Relaxed structures: NbWS3Se

One point defect at a time was put into NbWS3Se: S vacancy (site 1 of 3); Se-on-S antisite (site 1 of 3); H interstitial. The perfect cell has 24 atoms. Its lattice was held, and the atoms relaxed.

A neutral S vacancy (site 1 of 3) in NbWS3Se (P3m1), 24-atom cell, relaxed in PBE+D3(BJ):
{"group": "P3m1", "cell": {"a": 6.52, "c": 12.134}, "sites": [["Nb", "1a", 0, 0, 0.2529], ["Nb", "3d", 0.5004, 0.0007, 0.2523], ["S", "1c", "2/3", "1/3", 0.1217], ["S", "1c", "2/3", "1/3", 0.3832], ["S", "3d", 0.1666, 0.3332, 0.1222], ["S", "3d", 0.1669, 0.3338, 0.3827], ["S", "3d", 0.5009, 0.0018, 0.6185], ["Se", "1a", 0, 0, 0.8833], ["Se", "3d", 0.006, 0.503, 0.8819], ["W", "1c", "2/3", "1/3", 0.7428], ["W", "3d", 0.1627, 0.3255, 0.7419]]}

A neutral Se-on-S antisite (site 1 of 3) in NbWS3Se (P3m1), 24-atom cell, relaxed in PBE+D3(BJ):
{"group": "P3m1", "cell": {"a": 6.52, "c": 12.134}, "sites": [["Nb", "1a", 0, 0, 0.2511], ["Nb", "3d", 0.5007, 0.0013, 0.2513], ["S", "1c", "2/3", "1/3", 0.1207], ["S", "1c", "2/3", "1/3", 0.3821], ["S", "3d", 0.1668, 0.3336, 0.1211], ["S", "3d", 0.1669, 0.3338, 0.3812], ["S", "3d", 0.5, 0, 0.6199], ["Se", "1a", 0, 0, 0.6063], ["Se", "1a", 0, 0, 0.883], ["Se", "3d", 0.5003, 0.0005, 0.8857], ["W", "1c", "2/3", "1/3", 0.7448], ["W", "3d", 0.1683, 0.3365, 0.7449]]}

A neutral H interstitial in NbWS3Se (P3m1), 24-atom cell, relaxed in PBE+D3(BJ):
{"group": "P3m1", "cell": {"a": 6.52, "c": 12.134}, "sites": [["H", "1a", 0, 0, 0.242], ["Nb", "1c", "2/3", "1/3", 0.2421], ["Nb", "3d", 0.1646, 0.3292, 0.2421], ["S", "1b", "1/3", "2/3", 0.1128], ["S", "1b", "1/3", "2/3", 0.371], ["S", "1c", "2/3", "1/3", 0.608], ["S", "3d", 0.1667, 0.3333, 0.6079], ["S", "3d", 0.3387, 0.1694, 0.1098], ["S", "3d", 0.3388, 0.1694, 0.374], ["Se", "1c", "2/3", "1/3", 0.8732], ["Se", "3d", 0.1666, 0.3333, 0.8734], ["W", "1b", "1/3", "2/3", 0.7329], ["W", "3d", 0.3333, 0.1666, 0.7329]]}
